Trigonal Rb2Ni3SnF12 from first principles

The starting structure is that of Cs2Cu3SnF12 (R-3m), with Cu replaced by Ni, and Cs replaced by Rb.

VASP relaxed the atoms and the lattice in PBE+U, with PBE PAW potentials (F, Ni_pv, Rb_sv, Sn_d), a 520 eV cutoff, Gaussian smearing of 0.05 eV, U = 6.2 eV on Ni d and 4×4×4 k-points along the computed cell's own vectors. r2SCAN was run once at that geometry, with no U, from the same starting spins. The spins are collinear and spin–orbit coupling is left out, so no moment has an orbital part. An atom's moment is the part within a sphere round it, so the atoms' moments needn't add up to the cell's. In a test, such moments on V to Ni lay typically 0.2 to 0.4 μB from measured ordered moments. In a test, a search of spin orders like the one below ended with antiparallel spins for three in four known antiferromagnets, and with parallel ones for seven in eight ferromagnets.

Computing times, on virtual CPUs of a shared Intel Xeon server
Method | k-points | Work | Runs | Total CPU time
PBE+U (VASP) | 4×4×4 | 1 cell of 18 atoms, relaxed | 5 | 5.5 h
r2SCAN (VASP) | 4×4×4 | 1 cell of 18 atoms, fixed geometry | 1 | 2.8 h
A total includes any relaxation, mostly from another method's geometry, and further runs for band edges, spin states, other properties or references, whose cells and meshes can differ.

The PBE+U formation energy is against the pure elements, each relaxed by the same method but with no U on Ni. It includes the fitted corrections of Wang et al. (2021) that the Materials Project uses: −0.462 eV for each F and −2.541 eV for each Ni. In a test on known compounds, such values lay typically 0.05 eV per atom from measured enthalpies, and over 0.18 in one case of ten. It doesn't show whether the crystal is stable against other compounds.

The crystal is trigonal (R-3m). Its 18-atom cell in POSCAR format:
Rb2Ni3SnF12
1.0
3.6759 2.1223 6.3382
-3.6759 2.1223 6.3382
0 -4.2446 6.3382
F Ni Rb Sn
12 3 2 1
Direct
0.5784 0.1801 0.1801
0.1801 0.1801 0.5784
0.1801 0.5784 0.1801
0.4216 0.8199 0.8199
0.8199 0.8199 0.4216
0.8199 0.4216 0.8199
0.1791 0.5742 0.5742
0.5742 0.5742 0.1791
0.5742 0.1791 0.5742
0.8209 0.4258 0.4258
0.4258 0.4258 0.8209
0.4258 0.8209 0.4258
0.5 0.5 0
0.5 0 0.5
0 0.5 0.5
0.0984 0.0984 0.0984
0.9016 0.9016 0.9016
0.5 0.5 0.5

Spin moments in μB, in the same order of atoms:
PBE+U: 0.04 0.00 0.00 0.04 0.00 0.00 −0.01 0.02 0.02 −0.01 0.02 0.02 1.84 1.84 −1.84 0.00 0.00 0.00
r2SCAN: 0.07 0.00 0.00 0.07 0.00 0.00 −0.02 0.02 0.02 −0.02 0.02 0.02 1.76 1.76 −1.75 0.00 0.00 0.01

Property | Method and value
Net spin moment of the 18-atom cell | PBE+U gives 2.00 μB, r2SCAN gives 2.00 μB
Formation energy | PBE+U gives −2.655 eV/atom
Volume | PBE+U gives 16.48 Å³ per atom

In PBE+U the state given has antiparallel spins that don't cancel, and a gap at the computed k-points. Its spins started with sizes of 3 μB on Ni. The crystal was first relaxed from a start with parallel spins, and one other pattern of signs was then tried at that geometry. That lay 8 meV per atom of Ni below the first state, so it was relaxed in its turn and is the one given. The first had parallel spins, with a net moment of 6.00 μB for this cell. So small a difference leaves the true order open. The relaxation kept the symmetry of the atoms and their starting spins. Any distortions of under 0.02 Å were then averaged out.